Tetragonal GeMo2C2Sn from first principles

This crystal was built from GeSi2C2Sn (I-4m2; itself made from SiC by substitution) by replacing Si by Mo.

Our DFT code relaxed the cell in PBEsol, with our DFT code's soft PAW datasets, plane waves to 420 eV, Gaussian smearing of 0.1 eV. That geometry also served for r2SCAN (VASP). A copy was also relaxed with the hybrid HSE06 (our DFT code) and the machine-learned potential PET-MAD-S 1.6.

Computing times, on virtual CPUs of a shared AMD EPYC server
Method | k-points | One run
PBEsol (our DFT code) | 12×12×12 | 72 s on 1 CPU
r2SCAN (VASP) | 12×12×12 | not given
HSE06 (our DFT code) | 10×10×10 | 53 s on 12 CPUs
PET-MAD-S 1.6 | n/a | under 1 s on 1 CPU
PBEsol+DMFT (w2dynamics) | 10×10×10 | not given
One run is the wall time to compute the 6-atom cell from scratch, at fixed geometry with those k-points, plus any analysis of its bands, orbitals and charges, which differs between methods. DMFT's k-points and times are for primitive cells, which can have fewer atoms, and one run covers its bands and all the iterations of its loop.

A machine-learned potential finds that this structure, once disturbed, distorts and gains at least 199 meV per atom. The formation energy's elemental references include diamond-cubic C. HSE06 tends to make a metal's bands too wide and its moments too large, so a GGA is often nearer to measurement. The density of states is a broadened average over interpolated bands, and can be 20% or more from the value at the Fermi level itself.

The crystal is tetragonal (I-4m2). Its primitive cell in POSCAR format:
GeMo2C2Sn
1.0
0 -3.4535 0
-3.4535 0 0
1.7268 -1.7268 -8.3304
C Mo Ge Sn
2 2 1 1
Direct
0.8328 0.1672 0.3343
0.1672 0.8328 0.6657
0.1094 0.3906 0.7812
0.3906 0.1094 0.2188
0.5 0.5 0
0.75 0.75 0.5

At 0 K, PET-MAD-S 1.6 finds it unstable, with imaginary vibration at the zone centre (down to 65i cm⁻¹). In PBEsol it is unstable against its elements.

Method | Formation energy (eV/atom) | Volume per atom (Å³) | Density of states at E_F (states/eV per atom)
PBEsol | 0.871 | 16.56 | 0.75
HSE06 | 0.957 | 16.60 | 0.41
PET-MAD-S 1.6 | 0.831 | 16.93 | n/a
r2SCAN | n/a | n/a | 0.65

It has no band gap in PBEsol, and the states at the Fermi level are mainly Mo d. It has none in HSE06 either. Dynamical mean-field theory (PBEsol+DMFT in w2dynamics; U = 3.2 eV and J = 0.53 eV on Mo d) describes the paramagnet at 600 K. Such results depend on U and J. The paramagnet is a Fermi liquid. It has a mass enhancement of 1.2 and no large unscreened d moment.